Relaxed structures: MnZn4

A uniaxial stress strained MnZn4 along [001]. Positive strain is tensile. The atoms and the rest of the lattice relaxed, so that the only stress is the imposed one.

MnZn4 (Im-3m), spin-polarized, not the ground state, relaxed in PBEsol (VASP):
{"group": "Im-3m", "cell": {"a": 5.646}, "sites": [["Mn", "2a", 0, 0, 0], ["Zn", "8c", 0.25, 0.25, 0.25]]}

MnZn4 (Im-3m), spin-polarized, not the ground state, relaxed in PBE (SIESTA):
{"group": "Im-3m", "cell": {"a": 5.599}, "sites": [["Mn", "2a", 0, 0, 0], ["Zn", "8c", 0.25, 0.25, 0.25]]}

MnZn4 (Im-3m), -1% uniaxial strain along [001], spin-polarized, not the ground state, relaxed in PBEsol (VASP):
{"group": "I4/mmm", "cell": {"a": 5.676, "c": 5.589}, "sites": [["Mn", "2a", 0, 0, 0], ["Zn", "8f", 0.25, 0.25, 0.25]]}

MnZn4 (Im-3m), -1% uniaxial strain along [001], spin-polarized, not the ground state, relaxed in PBE (SIESTA):
{"group": "I4/mmm", "cell": {"a": 5.647, "c": 5.543}, "sites": [["Mn", "2a", 0, 0, 0], ["Zn", "8f", 0.25, 0.25, 0.25]]}

MnZn4 (Im-3m), +1% uniaxial strain along [001], spin-polarized, not the ground state, relaxed in PBEsol (VASP):
{"group": "I4/mmm", "cell": {"a": 5.617, "c": 5.702}, "sites": [["Mn", "2a", 0, 0, 0], ["Zn", "8f", 0.25, 0.25, 0.25]]}

MnZn4 (Im-3m), +1% uniaxial strain along [001], spin-polarized, not the ground state, relaxed in PBE (SIESTA):
{"group": "I4/mmm", "cell": {"a": 5.568, "c": 5.655}, "sites": [["Mn", "2a", 0, 0, 0], ["Zn", "8f", 0.25, 0.25, 0.25]]}

MnZn4 (Im-3m), +2% uniaxial strain along [001], spin-polarized, not the ground state, relaxed in PBEsol (VASP):
{"group": "I4/mmm", "cell": {"a": 5.591, "c": 5.759}, "sites": [["Mn", "2a", 0, 0, 0], ["Zn", "8f", 0.25, 0.25, 0.25]]}

MnZn4 (Im-3m), +2% uniaxial strain along [001], spin-polarized, not the ground state, relaxed in PBE (SIESTA):
{"group": "I4/mmm", "cell": {"a": 5.546, "c": 5.711}, "sites": [["Mn", "2a", 0, 0, 0], ["Zn", "8f", 0.25, 0.25, 0.25]]}

MnZn4 (Im-3m), +2% uniaxial strain along [001], other dimensions held, spin-polarized, not the ground state, relaxed in PBEsol (VASP):
{"group": "I4/mmm", "cell": {"a": 5.646, "c": 5.759}, "sites": [["Mn", "2a", 0, 0, 0], ["Zn", "8f", 0.25, 0.25, 0.25]]}

MnZn4 (Im-3m), +2% uniaxial strain along [001], other dimensions held, spin-polarized, not the ground state, relaxed in PBE (SIESTA):
{"group": "I4/mmm", "cell": {"a": 5.599, "c": 5.711}, "sites": [["Mn", "2a", 0, 0, 0], ["Zn", "8f", 0.25, 0.25, 0.25]]}
